Relaxed structures: La2CoSi

Films of La2CoSi with (11-20) faces were cut to different thicknesses. Each has the bulk's composition, and bare surfaces. Indices refer to the conventional cell of the ordered crystal (R3m). The in-plane lattice was held at the bulk's, and all atoms relaxed.

The (11-20) surface of La2CoSi (R3m), 4.0 Å film, relaxed in r2SCAN:
8
Lattice="8.1191 0.0408 0 -2.0955 6.7692 0 0 0 15.0215" pbc="T T F"
Si 4.514 5.42 6.216
La 3.831 1.646 6.373
La 6.871 3.617 6.586
Co 5.766 0.757 6.822
Co 4.718 4.142 8.2
La 7.919 0.232 8.436
La 2.783 5.031 8.648
Si 5.561 2.036 8.805

The (11-20) surface of La2CoSi (R3m), 4.0 Å film, relaxed in PBEsol:
8
Lattice="7.8933 0 0 -2.0709 6.6897 0 0 0 15.0215" pbc="T T F"
Si 4.334 5.235 6.197
La 3.67 1.773 6.395
La 6.706 3.472 6.636
Co 5.631 0.704 6.797
Co 4.596 4.049 8.224
La 7.742 0.127 8.385
La 2.635 5.118 8.627
Si 5.369 1.89 8.824

The (11-20) surface of La2CoSi (R3m), 6.1 Å film, relaxed in r2SCAN:
12
Lattice="8.1191 0.0408 0 -2.0955 6.7692 0 0 0 17.043" pbc="T T F"
La 3.678 2.189 6.376
Si 4.452 5.16 6.376
La 6.935 3.478 6.551
Co 5.906 0.638 6.661
Si 5.538 1.771 8.521
Co 5.058 3.97 8.521
La 2.374 5.618 8.521
La 5.938 6.8 8.521
Co 5.906 0.638 10.382
La 6.935 3.478 10.492
La 3.678 2.189 10.667
Si 4.452 5.16 10.667

The (11-20) surface of La2CoSi (R3m), 6.1 Å film, relaxed in PBEsol:
12
Lattice="7.8933 0 0 -2.0709 6.6897 0 0 0 17.043" pbc="T T F"
La 3.492 2.162 6.431
Si 4.33 5.078 6.37
La 6.764 3.35 6.56
Co 5.756 0.618 6.652
La 7.85 0.011 8.521
Si 5.364 1.706 8.521
Co 4.849 3.909 8.521
La 2.278 5.509 8.521
Co 5.756 0.618 10.391
La 6.764 3.35 10.483
La 3.492 2.162 10.612
Si 4.33 5.078 10.673

The (11-20) surface of La2CoSi (R3m), 8.1 Å film, relaxed in r2SCAN:
16
Lattice="8.1191 0.0408 0 -2.0955 6.7692 0 0 0 19.0644" pbc="T T F"
La 6.83 2.875 6.318
Si 4.682 5.233 6.403
Co 6.001 0.662 6.721
La 3.504 2.5 6.677
La 2.312 5.752 8.323
Co 5.064 3.995 8.418
La -0.007 0.095 8.605
Si 5.458 1.727 8.717
Si 4.41 5.112 10.348
La -1.055 3.48 10.46
Co 6.112 0.61 10.646
La 3.359 2.368 10.741
Co 4.953 4.046 12.344
La 2.456 5.885 12.387
Si 5.73 1.849 12.662
La 5.783 6.26 12.746

The (11-20) surface of La2CoSi (R3m), 8.1 Å film, relaxed in PBEsol:
16
Lattice="7.8933 0 0 -2.0709 6.6897 0 0 0 19.0644" pbc="T T F"
Si 4.417 5.093 6.296
La 6.713 3.12 6.507
La 3.464 2.285 6.555
Co 5.801 0.564 6.773
La 0.004 0.052 8.448
Co 4.809 3.939 8.36
La 2.229 5.61 8.372
Si 5.353 1.707 8.709
Si 4.318 5.052 10.356
La -1.032 3.397 10.617
Co 5.844 0.594 10.704
La 3.265 2.265 10.692
Co 4.766 3.909 12.292
La 2.429 5.63 12.51
La 5.677 6.465 12.558
Si 5.452 1.748 12.768

The (11-20) surface of La2CoSi (R3m), 10.1 Å film, relaxed in r2SCAN:
20
Lattice="8.1191 0.0408 0 -2.0955 6.7692 0 0 0 21.0859" pbc="T T F"
La 6.892 2.84 6.264
Si 4.719 5.22 6.367
La 3.516 2.473 6.589
Co 6.116 0.719 6.656
Co 4.859 3.983 8.396
La 2.409 5.69 8.401
La 0.007 0.041 8.581
Si 5.441 1.726 8.648
Co 6.134 0.694 10.543
La 3.216 2.409 10.543
La 6.962 3.494 10.543
Si 4.437 5.138 10.543
Si 5.441 1.726 12.438
La 0.007 0.041 12.505
Co 4.859 3.983 12.69
La 2.409 5.69 12.685
Co 6.116 0.719 14.43
La 3.516 2.473 14.497
Si 4.719 5.22 14.719
La 6.892 2.84 14.822

The (11-20) surface of La2CoSi (R3m), 10.1 Å film, relaxed in PBEsol:
20
Lattice="7.8933 0 0 -2.0709 6.6897 0 0 0 21.0859" pbc="T T F"
Si 4.422 5.083 6.346
La 3.483 2.236 6.51
La 6.737 3.139 6.531
Co 5.83 0.601 6.72
Co 4.77 3.921 8.416
La 7.879 0.031 8.502
La 2.288 5.567 8.46
Si 5.322 1.685 8.661
Co 5.925 0.615 10.543
La 3.13 2.327 10.543
La -1.04 3.431 10.543
Si 4.336 5.024 10.543
Si 5.322 1.685 12.425
La 7.879 0.031 12.584
La 2.288 5.567 12.626
Co 4.77 3.921 12.67
Co 5.83 0.601 14.366
La 3.483 2.236 14.576
La 6.737 3.139 14.555
Si 4.422 5.083 14.74
